Relaxed structures: CaSb2TiO6

In CaSb2TiO6, every Ti atom was replaced by Zr, Sn or Hf. Each began in the structure of CaSb2TiO6, and the atoms and the lattice relaxed within its symmetry.

CaSb2TiO6 (R3), relaxed in PBEsol (our DFT code):
{"group": "R3", "cell": {"a": 5.777, "c": 14.971}, "sites": [["Ca", "3a", 0, 0, 0.9997], ["O", "9b", 0.008, 0.4606, 0.7864], ["O", "9b", 0.0543, 0.6117, 0.272], ["Sb", "3a", 0, 0, 0.207], ["Sb", "3a", 0, 0, 0.697], ["Ti", "3a", 0, 0, 0.505]]}

CaSb2TiO6 (R3), relaxed in TM (VASP):
{"group": "R3", "cell": {"a": 5.826, "c": 14.811}, "sites": [["Ca", "3a", 0, 0, 0.0017], ["O", "9b", 0.1113, 0.7207, 0.061], ["O", "9b", 0.1307, 0.3448, 0.5477], ["Sb", "3a", 0, 0, 0.3008], ["Sb", "3a", 0, 0, 0.7924], ["Ti", "3a", 0, 0, 0.4952]]}

CaSb2ZrO6 (R3), relaxed in TM (VASP):
{"group": "R3", "cell": {"a": 6.038, "c": 15.088}, "sites": [["Ca", "3a", 0, 0, 0.9963], ["O", "9b", 0.0285, 0.4749, 0.7854], ["O", "9b", 0.0572, 0.6016, 0.2762], ["Sb", "3a", 0, 0, 0.2024], ["Sb", "3a", 0, 0, 0.6978], ["Zr", "3a", 0, 0, 0.5026]]}

CaSb2SnO6 (R3), relaxed in TM (VASP):
{"group": "R3", "cell": {"a": 5.956, "c": 15.438}, "sites": [["Ca", "3a", 0, 0, 0.0001], ["O", "9b", 0.1268, 0.7404, 0.0582], ["O", "9b", 0.1395, 0.3576, 0.5491], ["Sb", "3a", 0, 0, 0.3034], ["Sb", "3a", 0, 0, 0.7989], ["Sn", "3a", 0, 0, 0.492]]}

CaSb2HfO6 (R3), relaxed in TM (VASP):
{"group": "R3", "cell": {"a": 6.003, "c": 15.214}, "sites": [["Ca", "3a", 0, 0, 0.9984], ["Hf", "3a", 0, 0, 0.5047], ["O", "9b", 0.0249, 0.4786, 0.7858], ["O", "9b", 0.055, 0.5928, 0.275], ["Sb", "3a", 0, 0, 0.2017], ["Sb", "3a", 0, 0, 0.6967]]}

CaSb2HfO6 (R3), held on the lattice of CaSb2TiO6, relaxed in PBEsol (our DFT code):
{"group": "R3", "cell": {"a": 5.777, "c": 14.971}, "sites": [["Ca", "3a", 0, 0, 0.0019], ["Hf", "3a", 0, 0, 0.4963], ["O", "9b", 0.095, 0.7045, 0.0579], ["O", "9b", 0.1085, 0.3577, 0.5508], ["Sb", "3a", 0, 0, 0.2982], ["Sb", "3a", 0, 0, 0.7937]]}

CaSb2HfO6 (R3), held on the lattice of CaSb2TiO6, relaxed in r2SCAN (our DFT code):
{"group": "R3", "cell": {"a": 5.84, "c": 15.479}, "sites": [["Ca", "3a", 0, 0, 0.9988], ["Hf", "3a", 0, 0, 0.4946], ["O", "9b", 0.1192, 0.7346, 0.0584], ["O", "9b", 0.136, 0.3583, 0.5478], ["Sb", "3a", 0, 0, 0.3055], ["Sb", "3a", 0, 0, 0.7987]]}

CaSb2HfO6 (R3), held on the lattice of CaSb2TiO6, relaxed in TM (VASP):
{"group": "R3", "cell": {"a": 5.827, "c": 14.8}, "sites": [["Ca", "3a", 0, 0, 0.9958], ["Hf", "3a", 0, 0, 0.5031], ["O", "9b", 0.0254, 0.448, 0.7825], ["O", "9b", 0.0369, 0.7643, 0.6091], ["Sb", "3a", 0, 0, 0.2069], ["Sb", "3a", 0, 0, 0.7034]]}
